Ta3V3B4 (P2/m)

The starting structure is that of V3B2 (P4/mbm), with half of the V replaced by Ta in one ordered arrangement.

How was it computed?
Our DFT code relaxed the cell in r2SCAN, with our DFT code's soft PAW datasets, plane waves to 500 eV, Gaussian smearing of 0.1 eV. A copy was also relaxed with PBEsol (our DFT code) and the machine-learned potential PET-OMAD-S.

Computing times, on virtual CPUs of a shared Intel Xeon (Granite Rapids) server
Method | k-points | One run
r2SCAN (our DFT code) | 6×10×6 | 3.6 min on 2 CPUs
r2SCAN (VASP) | 6×10×6 | not given
PBEsol (our DFT code) | 6×10×6 | 57 s on 2 CPUs
r2SCAN+D3(BJ)-ATM+SOC (our DFT code) | 6×10×6 | 11 min on 2 CPUs
PET-OMAD-S | n/a | under 1 s on 1 CPU
One run is the wall time to compute the 10-atom cell from scratch, at fixed geometry with those k-points, plus any analysis of its bands, orbitals and charges, which differs between methods.

The density of states is a broadened average over interpolated bands, and can be 20% or more from the value at the Fermi level itself.

What does the calculation predict?
Method | Formation energy (eV/atom) | Bulk modulus (GPa) | Density of states within 0.4 eV of E_F (states/eV per atom) | Shear modulus (GPa)
r2SCAN | −0.704 | n/a | 0.34 | n/a
PBEsol | −0.685 | 269 | 0.36 | 196
PET-OMAD-S | −0.696 | 243 | n/a | 174

What is known of its stability?
At 0 K, PBEsol finds no imaginary vibration at the zone centre.

Where are the atoms?
The crystal is monoclinic (P2/m). Its primitive cell in fractional coordinates:
a, b, c = 5.941, 3.173, 5.982 Å; α, β, γ = 90°, 90.26°, 90°
B 0.8845 0 0.6131
B 0.3977 0 0.893
B 0.6023 0 0.107
B 0.1155 0 0.3869
V 0.5 0 0.5
V 0.6729 0.5 0.821
V 0.3271 0.5 0.179
Ta 0 0 0
Ta 0.1868 0.5 0.6734
Ta 0.8132 0.5 0.3266